Crystal record: Ca4FeO5 (I4/m)

The starting structure is a calculated one from the Alexandria database (agm006131248).

The geometry is from r2SCAN (our DFT code, 500 eV cutoff) under symmetry constraints. Values from PBEsol (our DFT code) and the machine-learned potential MACE-MPA-0 follow a separate relaxation.

Computing times, on virtual CPUs of a shared AMD EPYC server
Method | k-points | One run
r2SCAN (our DFT code) | 7×7×7 | 79 s on 1 CPU
r2SCAN (VASP) | 7×7×7 | not given
PBEsol (our DFT code) | 7×7×7 | 45 s on 1 CPU
MS-B86bl (VASP) | 7×7×7 | not given
r2SCAN (our DFT code, second run) | 7×7×7 | 48 s on 1 CPU
HSE06 (VASP) | 4×4×4 | not given
MACE-MPA-0 | n/a | under 1 s on 1 CPU
PBEsol+DMFT (w2dynamics) | 8×8×8 | not given
One run is the wall time to compute the 10-atom cell from scratch, at fixed geometry with those k-points, plus any analysis of its bands, orbitals and charges, which differs between methods. DMFT's k-points and times are for primitive cells, which can have fewer atoms, and one run covers its bands and all the iterations of its loop.

r2SCAN often misses the gap of magnetic compounds like this one. The density of states is a broadened average over interpolated bands, and can be 20% or more from the value at the Fermi level itself. Bulk Ca4FeO5 was computed with parallel spins. At its relaxed geometry under PBEsol, the lower of two antiparallel starts ends within 15 meV per magnetic atom, so the true order is left open. A review of the runs doubts the band gap, density of states and formation energy from r2SCAN (our DFT code), r2SCAN (our DFT code, second run) and MS-B86bl (VASP), as the run may have ended in a false, metastable or unconverged electronic or spin state.

Tetragonal, I4/m (No. 87), with a = 7.392 Å, c = 4.723 Å
O 2a (0, 0, 0), 8h (0.407, 0.213, 0)
Ca 8h (0.099, 0.295, 0)
Fe 2b (0, 0, 1/2)

At 0 K, PBEsol finds it unstable, with imaginary vibration at the zone centre (down to 70i cm⁻¹).

Property | Method and value
Formation energy (eV/atom) | r2SCAN gives −2.760, PBEsol gives −2.549
Spin moment per atom (μB) | r2SCAN gives 0.40, PBEsol gives 0.40
Volume per atom (Å³) | r2SCAN gives 12.90, PBEsol gives 12.65, MACE-MPA-0 gives 13.47
Bulk modulus (GPa) | PBEsol gives 126
Density of states at E_F (states/eV per atom) | r2SCAN gives 0.36, PBEsol gives 0.40
Highest phonon at Γ (cm⁻¹) | PBEsol gives 440, MACE-MPA-0 gives 405

It has no band gap in r2SCAN, and the states at the Fermi level are mainly Fe d. The hybrid HSE06 in our DFT code has no result, as its electronic state failed the program's own checks. Dynamical mean-field theory (PBEsol+DMFT in w2dynamics; U = 7.2 eV and J = 0.82 eV on Fe d; a static U of 8 eV on O p) describes the paramagnet at 600 K. Such results depend on U and J, and a gap is typically 0.6 eV off. The paramagnet is an insulator, whose states are 94% Fe d just below the gap and 38% just above. It has a gap of about 3.5 eV and unscreened d moments of up to 3.9 μB.